Relaxed structures: VTaNbC3

One point defect at a time was put into VTaNbC3: Ta-on-Nb antisite; C interstitial. The perfect cell has 24 atoms. Its lattice was held, and the atoms relaxed.

A neutral Ta-on-Nb antisite in VTaNbC3 (P3m1), 24-atom cell, relaxed in r2SCAN (VASP):
{"group": "P3m1", "cell": {"a": 6.214, "c": 7.527}, "sites": [["C", "1a", 0, 0, 0.4875], ["C", "1b", "1/3", "2/3", 0.8321], ["C", "1c", "2/3", "1/3", 0.1776], ["C", "3d", 0.1662, 0.3325, 0.1804], ["C", "3d", 0.3295, 0.1648, 0.8315], ["C", "3d", 0.5004, 0.0007, 0.4898], ["Nb", "3d", 0.5013, 0.0025, 0.0088], ["Ta", "1a", 0, 0, 0.013], ["Ta", "1c", "2/3", "1/3", 0.6622], ["Ta", "3d", 0.1671, 0.3343, 0.6557], ["V", "1b", "1/3", "2/3", 0.3271], ["V", "3d", 0.3514, 0.1757, 0.3339]]}

A neutral Ta-on-Nb antisite in VTaNbC3 (P3m1), 24-atom cell, relaxed in PBEsol (Quantum ESPRESSO):
{"group": "P3m1", "cell": {"a": 6.169, "c": 7.469}, "sites": [["C", "1a", 0, 0, 0.1784], ["C", "1b", "1/3", "2/3", 0.485], ["C", "1c", "2/3", "1/3", 0.8326], ["C", "3d", 0.0009, 0.5005, 0.1818], ["C", "3d", 0.1683, 0.3367, 0.8319], ["C", "3d", 0.333, 0.1665, 0.4882], ["Nb", "3d", 0.3313, 0.1657, 0.0088], ["Ta", "1a", 0, 0, 0.6613], ["Ta", "1b", "1/3", "2/3", 0.012], ["Ta", "3d", 0.5004, 0.0009, 0.6562], ["V", "1c", "2/3", "1/3", 0.3289], ["V", "3d", 0.1587, 0.3174, 0.3337]]}

A neutral C interstitial in VTaNbC3 (P3m1), 24-atom cell, relaxed in r2SCAN (VASP):
25
Lattice="3.107 -5.3815 0 -6.214 0 0 0 0 -7.5269" pbc="T T T"
Nb -4.619 -2.738 -7.501
Nb -3.046 -0.013 -7.501
Nb -6.059 -0.09 -7.382
C -1.526 -4.48 -6.163
C 1.604 -4.514 -6.155
C -3.086 -1.806 -6.17
C 0.009 -1.82 -6.163
Ta -0.015 -3.579 -4.95
Ta -3.091 -3.572 -4.879
Ta -1.559 -0.919 -4.879
Ta -4.615 -0.923 -4.841
C -4.668 -2.669 -3.647
C -1.54 -2.699 -3.608
C -3.13 -0.004 -3.647
C 3.07 -5.36 -3.438
V 1.189 -4.274 -2.59
V -1.393 -4.422 -2.439
V 0.026 -1.964 -2.439
V -3.09 -1.804 -2.377
C 2.745 -5.173 -1.981
C -3.174 -3.777 -1.355
C -1.423 -0.744 -1.355
C -0.022 -3.575 -1.221
C -4.541 -0.966 -1.233
Nb -1.546 -2.695 -0.007

A neutral C interstitial in VTaNbC3 (P3m1), 24-atom cell, relaxed in PBEsol (Quantum ESPRESSO):
25
Lattice="3.0845 -5.3425 0 -6.169 0 0 0 0 -7.4692" pbc="T T T"
Nb -4.594 -2.716 -7.444
Nb -3.029 -0.006 -7.444
Nb -6.031 -0.08 -7.32
C 1.589 -4.479 -6.114
C -1.513 -4.441 -6.117
C -3.066 -1.791 -6.132
C 0.005 -1.811 -6.117
Ta -0.006 -3.558 -4.896
Ta -3.068 -3.548 -4.839
Ta -4.591 -0.911 -4.816
Ta -1.546 -0.912 -4.839
C -1.529 -2.679 -3.565
C -4.627 -2.649 -3.612
C -3.104 -0.011 -3.612
C 3.054 -5.325 -3.416
V 1.195 -4.252 -2.559
V -1.379 -4.411 -2.415
V 0.046 -1.943 -2.415
V -3.086 -1.78 -2.384
C 2.747 -5.148 -1.961
C -3.151 -3.745 -1.351
C -1.417 -0.742 -1.351
C -0.024 -3.548 -1.216
C -4.52 -0.952 -1.23
Nb -1.54 -2.673 -0.006
